Relaxed structures: C3H5AuFN

In C3H5AuFN, every N atom was replaced by P, As or Sb. Each began in the structure of C3H5AuFN, and the atoms and the lattice relaxed within its symmetry.

C3H5AuFN (P21/m), relaxed in r2SCAN+D3(BJ):
{"group": "P2_1/m", "cell": {"a": 4.216, "b": 5.854, "c": 9.222, "beta": 93.78}, "sites": [["Au", "2e", 0.0947, 0.75, 0.0952], ["C", "2e", 0.3088, 0.75, 0.9226], ["C", "2e", 0.3592, 0.75, 0.553], ["C", "2e", 0.4043, 0.25, 0.3155], ["F", "2e", 0.1216, 0.25, 0.7221], ["H", "2e", 0.4885, 0.75, 0.4546], ["H", "4f", 0.2103, 0.5984, 0.5538], ["H", "4f", 0.2523, 0.0985, 0.3132], ["N", "2e", 0.4383, 0.75, 0.8159]]}

C3H5AuFN (P21/m), relaxed in r2SCAN+D4+SOC:
{"group": "P2_1/m", "cell": {"a": 4.244, "b": 5.869, "c": 9.243, "beta": 93.77}, "sites": [["Au", "2e", 0.0947, 0.75, 0.0932], ["C", "2e", 0.3078, 0.75, 0.9217], ["C", "2e", 0.3598, 0.75, 0.5533], ["C", "2e", 0.4054, 0.25, 0.3154], ["F", "2e", 0.1186, 0.25, 0.7247], ["H", "2e", 0.4882, 0.75, 0.4551], ["H", "4f", 0.2118, 0.5988, 0.554], ["H", "4f", 0.2543, 0.0989, 0.3131], ["N", "2e", 0.4377, 0.75, 0.8155]]}

C3H5AuFAs (P21/m), unstable to distortion according to a learned potential, relaxed in rVV10:
{"group": "P2_1/m", "cell": {"a": 4.666, "b": 4.006, "c": 11.819, "beta": 92.06}, "sites": [["As", "2e", 0.4897, 0.75, 0.8475], ["Au", "2e", 0.1281, 0.75, 0.0978], ["C", "2e", 0.1395, 0.75, 0.9243], ["C", "2e", 0.2572, 0.75, 0.5917], ["C", "2e", 0.4898, 0.25, 0.3244], ["F", "2e", 0.0181, 0.75, 0.2657], ["H", "2e", 0.3471, 0.75, 0.5067], ["H", "4f", 0.1236, 0.5281, 0.5993], ["H", "4f", 0.3513, 0.0308, 0.333]]}

C3H5AuFAs (P21/m), unstable to distortion according to a learned potential, relaxed in r2SCAN+D4+SOC:
{"group": "P2_1/m", "cell": {"a": 4.575, "b": 3.896, "c": 11.829, "beta": 92.82}, "sites": [["As", "2e", 0.4948, 0.75, 0.8505], ["Au", "2e", 0.1296, 0.75, 0.0972], ["C", "2e", 0.1423, 0.75, 0.9261], ["C", "2e", 0.2561, 0.75, 0.5958], ["C", "2e", 0.4899, 0.25, 0.3179], ["F", "2e", 0.0058, 0.75, 0.2588], ["H", "2e", 0.3511, 0.75, 0.5126], ["H", "4f", 0.1203, 0.5239, 0.6015], ["H", "4f", 0.3489, 0.0275, 0.3273]]}
